Crystal record: Sn2Ge2S3Se5 (Pm)

The starting structure is that of SnSe2 (P-3m1), with 3/8 of the Se replaced by S and 1/2 of the Sn replaced by Ge in one ordered arrangement.

How was it computed?
VASP relaxed the cell in HSE06+D3, with PBE PAW potentials (S, Ge_d, Se, Sn_d), a 500 eV cutoff, Gaussian smearing of 0.02 eV, 25% exact exchange screened at 0.2 1/Å, Pulay mixing, and energies, forces and stresses corrected to twice the k-points along each axis by r2SCAN's change. A copy was also relaxed with r2SCAN+D3(BJ) (our DFT code).

Computing times, on virtual CPUs of a shared AMD EPYC server
Method | k-points | One run
HSE06+D3 (VASP) | 3×2×3 | not given
r2SCAN+D3(BJ) (our DFT code) | 4×3×4 | 1.7 min on 1 CPU
r2SCAN+rVV10 (our DFT code) | 4×3×4 | 76 s on 1 CPU
MVS (VASP) | 4×3×4 | not given
HSEsol (VASP) | 2×2×2 | not given
One run is the wall time to compute the 12-atom cell from scratch, at fixed geometry with those k-points, plus any analysis of its bands, orbitals and charges, which differs between methods. Semilocal runs correct the energies, forces and stresses of HSE06+D3 (VASP) for a coarse k-mesh, and a single run's time leaves them out.

The formation energy's elemental references include the S8 molecule. HSE06+D3 (VASP): In tests on layered crystals, this functional mostly had a layer's own lattice within 1%, but put the layers 2 to 3% too far apart. The HSE06+D3 k-mesh is coarse, which can put its gap about 0.05 eV off.

Where are the atoms?
{"space_group": "Pm (No. 6)", "abc_angstrom": [6.254, 7.272, 6.301], "angles": [90, 90.92, 90], "sites": [["S", "1a", 0.2263, 0, 0.1871], ["S", "1b", 0.2246, 0.5, 0.1867], ["S", "1a", 0.7799, 0, 0.8147], ["Ge", "1a", 0.0007, 0, 0.5022], ["Ge", "1b", 0.001, 0.5, 0.4949], ["Se", "2c", 0.7589, 0.2474, 0.3426], ["Se", "2c", 0.2441, 0.2504, 0.6556], ["Se", "1b", 0.7551, 0.5, 0.8156], ["Sn", "2c", 0.0032, 0.2475, 0.0012]]}

What is known of its stability?
At 0 K, rVV10 in our DFT code finds no imaginary vibration at the zone centre.

What does the calculation predict?
Property | Method and value
Band gap (eV) | HSE06+D3 gives 1.05, r2SCAN+D3(BJ) gives 0.55
Formation energy (eV/atom) | r2SCAN+D3(BJ) gives −0.349
Volume per atom (Å³) | HSE06+D3 gives 23.88, r2SCAN+D3(BJ) gives 23.56

rVV10 in our DFT code disagrees on the band gap, giving 0.00 eV. All-electron LDA in the program FLEUR disagrees on the band gap, giving 0.23 eV.